Relaxed structures: MoB2

A uniaxial stress strained MoB2 along [1-100]. Positive strain is tensile. The atoms and the rest of the lattice relaxed, so that the only stress is the imposed one.

MoB2 (P6/mmm), relaxed in LDA (GPAW):
{"group": "P6/mmm", "cell": {"a": 2.992, "c": 3.266}, "sites": [["B", "2d", "1/3", "2/3", 0.5], ["Mo", "1a", 0, 0, 0]]}

MoB2 (P6/mmm), relaxed in HISS (our DFT code):
{"group": "P6/mmm", "cell": {"a": 2.993, "c": 3.284}, "sites": [["B", "2d", "1/3", "2/3", 0.5], ["Mo", "1a", 0, 0, 0]]}

MoB2 (P6/mmm), -1% uniaxial strain along [1-100], relaxed in r2SCAN (our DFT code):
{"group": "Cmmm", "cell": {"a": 3.016, "b": 5.173, "c": 3.344}, "sites": [["B", "4j", 0, 0.3331, 0.5], ["Mo", "2a", 0, 0, 0]]}

MoB2 (P6/mmm), -1% uniaxial strain along [1-100], relaxed in PBEsol (VASP):
{"group": "Cmmm", "cell": {"a": 3.019, "b": 5.177, "c": 3.302}, "sites": [["B", "4j", 0, 0.333, 0.5], ["Mo", "2a", 0, 0, 0]]}

MoB2 (P6/mmm), -1% uniaxial strain along [1-100], relaxed in LDA (GPAW):
{"group": "Cmmm", "cell": {"a": 2.993, "b": 5.132, "c": 3.284}, "sites": [["B", "4j", 0, 0.333, 0.5], ["Mo", "2a", 0, 0, 0]]}

MoB2 (P6/mmm), -1% uniaxial strain along [1-100], relaxed in HSE06 (our DFT code):
{"group": "Cmmm", "cell": {"a": 3.009, "b": 5.159, "c": 3.31}, "sites": [["B", "4j", 0, 0.3331, 0.5], ["Mo", "2a", 0, 0, 0]]}

MoB2 (P6/mmm), -1% uniaxial strain along [1-100], relaxed in HISS (our DFT code):
{"group": "Cmmm", "cell": {"a": 2.991, "b": 5.133, "c": 3.306}, "sites": [["B", "4j", 0, 0.3331, 0.5], ["Mo", "2a", 0, 0, 0]]}

MoB2 (P6/mmm), -0.5% uniaxial strain along [1-100], relaxed in r2SCAN (our DFT code):
{"group": "Cmmm", "cell": {"a": 3.016, "b": 5.199, "c": 3.334}, "sites": [["B", "4j", 0, 0.3332, 0.5], ["Mo", "2a", 0, 0, 0]]}

MoB2 (P6/mmm), -0.5% uniaxial strain along [1-100], relaxed in PBEsol (VASP):
{"group": "Cmmm", "cell": {"a": 3.019, "b": 5.203, "c": 3.293}, "sites": [["B", "4j", 0, 0.3332, 0.5], ["Mo", "2a", 0, 0, 0]]}

MoB2 (P6/mmm), -0.5% uniaxial strain along [1-100], relaxed in LDA (GPAW):
{"group": "Cmmm", "cell": {"a": 2.993, "b": 5.157, "c": 3.275}, "sites": [["B", "4j", 0, 0.3332, 0.5], ["Mo", "2a", 0, 0, 0]]}

MoB2 (P6/mmm), -0.5% uniaxial strain along [1-100], relaxed in HSE06 (our DFT code):
{"group": "Cmmm", "cell": {"a": 3.008, "b": 5.185, "c": 3.302}, "sites": [["B", "4j", 0, 0.3332, 0.5], ["Mo", "2a", 0, 0, 0]]}

MoB2 (P6/mmm), -0.5% uniaxial strain along [1-100], relaxed in HISS (our DFT code):
{"group": "Cmmm", "cell": {"a": 2.992, "b": 5.158, "c": 3.295}, "sites": [["B", "4j", 0, 0.3332, 0.5], ["Mo", "2a", 0, 0, 0]]}

MoB2 (P6/mmm), +0.5% uniaxial strain along [1-100], relaxed in r2SCAN (our DFT code):
{"group": "Cmmm", "cell": {"a": 3.017, "b": 5.251, "c": 3.314}, "sites": [["B", "4j", 0, 0.3334, 0.5], ["Mo", "2a", 0, 0, 0]]}

MoB2 (P6/mmm), +0.5% uniaxial strain along [1-100], relaxed in PBEsol (VASP):
{"group": "Cmmm", "cell": {"a": 3.019, "b": 5.255, "c": 3.275}, "sites": [["B", "4j", 0, 0.3335, 0.5], ["Mo", "2a", 0, 0, 0]]}

MoB2 (P6/mmm), +0.5% uniaxial strain along [1-100], relaxed in LDA (GPAW):
{"group": "Cmmm", "cell": {"a": 2.993, "b": 5.209, "c": 3.256}, "sites": [["B", "4j", 0, 0.3335, 0.5], ["Mo", "2a", 0, 0, 0]]}

MoB2 (P6/mmm), +0.5% uniaxial strain along [1-100], relaxed in HSE06 (our DFT code):
{"group": "Cmmm", "cell": {"a": 3.011, "b": 5.237, "c": 3.279}, "sites": [["B", "4j", 0, 0.3334, 0.5], ["Mo", "2a", 0, 0, 0]]}

MoB2 (P6/mmm), +0.5% uniaxial strain along [1-100], relaxed in HISS (our DFT code):
{"group": "Cmmm", "cell": {"a": 2.997, "b": 5.21, "c": 3.269}, "sites": [["B", "4j", 0, 0.3334, 0.5], ["Mo", "2a", 0, 0, 0]]}

MoB2 (P6/mmm), +1% uniaxial strain along [1-100], relaxed in r2SCAN (our DFT code):
{"group": "Cmmm", "cell": {"a": 3.018, "b": 5.277, "c": 3.304}, "sites": [["B", "4j", 0, 0.3335, 0.5], ["Mo", "2a", 0, 0, 0]]}

MoB2 (P6/mmm), +1% uniaxial strain along [1-100], relaxed in PBEsol (VASP):
{"group": "Cmmm", "cell": {"a": 3.019, "b": 5.281, "c": 3.265}, "sites": [["B", "4j", 0, 0.3336, 0.5], ["Mo", "2a", 0, 0, 0]]}

MoB2 (P6/mmm), +1% uniaxial strain along [1-100], relaxed in LDA (GPAW):
{"group": "Cmmm", "cell": {"a": 2.993, "b": 5.235, "c": 3.246}, "sites": [["B", "4j", 0, 0.3336, 0.5], ["Mo", "2a", 0, 0, 0]]}

MoB2 (P6/mmm), +1% uniaxial strain along [1-100], relaxed in HSE06 (our DFT code):
{"group": "Cmmm", "cell": {"a": 3.016, "b": 5.263, "c": 3.261}, "sites": [["B", "4j", 0, 0.3335, 0.5], ["Mo", "2a", 0, 0, 0]]}

MoB2 (P6/mmm), +1% uniaxial strain along [1-100], relaxed in HISS (our DFT code):
{"group": "Cmmm", "cell": {"a": 3.004, "b": 5.236, "c": 3.246}, "sites": [["B", "4j", 0, 0.3334, 0.5], ["Mo", "2a", 0, 0, 0]]}

MoB2 (P6/mmm), +1% uniaxial strain along [1-100], other dimensions held, relaxed in r2SCAN (our DFT code):
{"group": "Cmmm", "cell": {"a": 3.017, "b": 5.277, "c": 3.324}, "sites": [["B", "4j", 0, 0.3335, 0.5], ["Mo", "2a", 0, 0, 0]]}

MoB2 (P6/mmm), +1% uniaxial strain along [1-100], other dimensions held, relaxed in PBEsol (VASP):
{"group": "Cmmm", "cell": {"a": 3.019, "b": 5.281, "c": 3.284}, "sites": [["B", "4j", 0, 0.3336, 0.5], ["Mo", "2a", 0, 0, 0]]}

MoB2 (P6/mmm), +1% uniaxial strain along [1-100], other dimensions held, relaxed in LDA (GPAW):
{"group": "Cmmm", "cell": {"a": 2.993, "b": 5.235, "c": 3.266}, "sites": [["B", "4j", 0, 0.3336, 0.5], ["Mo", "2a", 0, 0, 0]]}

MoB2 (P6/mmm), +1% uniaxial strain along [1-100], other dimensions held, relaxed in HSE06 (our DFT code):
{"group": "Cmmm", "cell": {"a": 3.008, "b": 5.263, "c": 3.292}, "sites": [["B", "4j", 0, 0.3335, 0.5], ["Mo", "2a", 0, 0, 0]]}

MoB2 (P6/mmm), +1% uniaxial strain along [1-100], other dimensions held, relaxed in HISS (our DFT code):
{"group": "Cmmm", "cell": {"a": 2.993, "b": 5.236, "c": 3.284}, "sites": [["B", "4j", 0, 0.3335, 0.5], ["Mo", "2a", 0, 0, 0]]}
